Relaxed structures: MnHfO2Br2

A uniaxial stress strained MnHfO2Br2 along [010]. Positive strain is tensile. Indices refer to the conventional cell of the ordered crystal (Pmm2). The atoms and the rest of the lattice relaxed, so that the only stress is the imposed one.

MnHfO2Br2 (Pmm2), spin-polarized, relaxed in rev-vdW-DF2 (VASP):
{"group": "Pmm2", "cell": {"a": 3.571, "b": 3.966, "c": 8.595}, "sites": [["Br", "1a", 0, 0, 0.3381], ["Br", "1d", 0.5, 0.5, 0.6638], ["Hf", "1c", 0.5, 0, 0.1], ["Mn", "1b", 0, 0.5, 0.8688], ["O", "1a", 0, 0, 0.9745], ["O", "1d", 0.5, 0.5, 0.0548]]}

MnHfO2Br2 (Pmm2), +1.2% uniaxial strain along [010], spin-polarized, relaxed in rev-vdW-DF2 (VASP):
{"group": "Pmm2", "cell": {"a": 3.563, "b": 4.014, "c": 8.555}, "sites": [["Br", "1a", 0, 0, 0.338], ["Br", "1d", 0.5, 0.5, 0.6636], ["Hf", "1c", 0.5, 0, 0.0986], ["Mn", "1b", 0, 0.5, 0.8702], ["O", "1a", 0, 0, 0.9729], ["O", "1d", 0.5, 0.5, 0.0568]]}

MnHfO2Br2 (Pmm2), +2.4% uniaxial strain along [010], spin-polarized, relaxed in rev-vdW-DF2 (VASP):
{"group": "Pmm2", "cell": {"a": 3.555, "b": 4.061, "c": 8.515}, "sites": [["Br", "1a", 0, 0, 0.338], ["Br", "1d", 0.5, 0.5, 0.6633], ["Hf", "1c", 0.5, 0, 0.0973], ["Mn", "1b", 0, 0.5, 0.8716], ["O", "1a", 0, 0, 0.9715], ["O", "1d", 0.5, 0.5, 0.0583]]}

MnHfO2Br2 (Pmm2), +3.6% uniaxial strain along [010], spin-polarized, relaxed in rev-vdW-DF2 (VASP):
{"group": "Pmm2", "cell": {"a": 3.547, "b": 4.109, "c": 8.473}, "sites": [["Br", "1a", 0, 0, 0.3381], ["Br", "1d", 0.5, 0.5, 0.663], ["Hf", "1c", 0.5, 0, 0.0961], ["Mn", "1b", 0, 0.5, 0.8731], ["O", "1a", 0, 0, 0.9702], ["O", "1d", 0.5, 0.5, 0.0595]]}

MnHfO2Br2 (Pmm2), +3.6% uniaxial strain along [010], other dimensions held, spin-polarized, relaxed in rev-vdW-DF2 (VASP):
{"group": "Cmm2", "cell": {"a": 7.142, "b": 8.218, "c": 8.595}, "sites": [["Br", "4d", 0.25, 0, 0.6681], ["Br", "4e", 0, 0.2501, 0.3331], ["Hf", "4c", 0.25, 0.25, 0.0944], ["Mn", "2a", 0, 0, 0.8748], ["Mn", "2b", 0, 0.5, 0.8747], ["O", "4d", 0.2499, 0, 0.0581], ["O", "4e", 0, 0.2501, 0.9715]]}
